Relaxed structures: GaY3N4

In GaY3N4, every Y atom was replaced by Sc or In. Each began in the structure of GaY3N4, and the atoms and the lattice relaxed within its symmetry.

GaIn3N4 (P3m1), held on the lattice of GaY3N4, relaxed in PBE (VASP):
{"group": "P3m1", "cell": {"a": 3.764, "c": 10.833}, "sites": [["Ga", "1b", "1/3", "2/3", 0.9984], ["In", "1b", "1/3", "2/3", 0.506], ["In", "1c", "2/3", "1/3", 0.2467], ["In", "1c", "2/3", "1/3", 0.7658], ["N", "1b", "1/3", "2/3", 0.302], ["N", "1b", "1/3", "2/3", 0.8177], ["N", "1c", "2/3", "1/3", 0.042], ["N", "1c", "2/3", "1/3", 0.5614]]}
